Crystal record: Sn5SiC6 (Cm)

This crystal was derived from GeC (Imm2; itself made from C by substitution) by replacing Ge by Si, then replacing 83.3% of the Si by Sn in an ordered pattern.

Method
PBEsol: plane-wave DFT, gave the structure
HSE06: hybrid DFT, relaxed for itself
PET-OMat-S: machine-learned potential, relaxed for itself

Computing times, on virtual CPUs of a shared AMD EPYC server
Method | k-points | One run
PBEsol | 7×7×6 | 2.2 min on 1 CPU
r2SCAN | 7×7×6 | 2 min on 1 CPU
HSE06 | 7×7×6 | 2 min on 8 CPUs
PET-OMat-S | n/a | under 1 s on 1 CPU
One run is the wall time to compute the 12-atom cell from scratch, at fixed geometry with those k-points, plus any analysis of its bands, orbitals and charges, which differs between methods.

The formation energy's elemental references include diamond-cubic C. HSE06 tends to make a metal's bands too wide and its moments too large, so a GGA is often nearer to measurement. The density of states is a broadened average over interpolated bands, and can be 20% or more from the value at the Fermi level itself.

Properties
Formation energy (eV/atom): PBEsol gives 0.799, HSE06 gives 0.887, PET-OMat-S gives 0.793
Volume per atom (Å³): PBEsol gives 15.18, HSE06 gives 15.12, PET-OMat-S gives 15.64
Bulk modulus (GPa): PET-OMat-S gives 110
Density of states within 0.4 eV of E_F (states/eV per atom): PBEsol gives 0.15, HSE06 gives 0.05
Shear modulus (GPa): PET-OMat-S gives 67
Debye temperature from elasticity (K): PET-OMat-S gives 436

It has no band gap in PBEsol, and the states at the Fermi level are mainly Sn p and C p. It has none in HSE06 either.

Stability
At 0 K, PBEsol finds no imaginary vibration at the zone centre. In PBEsol it is unstable against its elements.

Structure
The crystal is monoclinic (Cm). Its primitive cell in extended XYZ format, in Å:
12
Lattice="1.7296 5.0494 2.6087 -1.7296 5.0494 -2.6087 -3.4572 0 5.2162" pbc="T T T"
C -1.714 6.391 3.687
C -0.014 1.37 1.073
C -1.854 5.049 -2.238
C -1.602 5.049 2.982
C -1.714 3.707 3.687
C -0.014 8.729 1.073
Sn -1.736 1.914 2.378
Sn -3.45 6.815 5.066
Sn -3.46 5.049 1.705
Sn -3.45 3.284 5.066
Sn -1.736 8.185 2.378
Si 0.002 5.049 1.833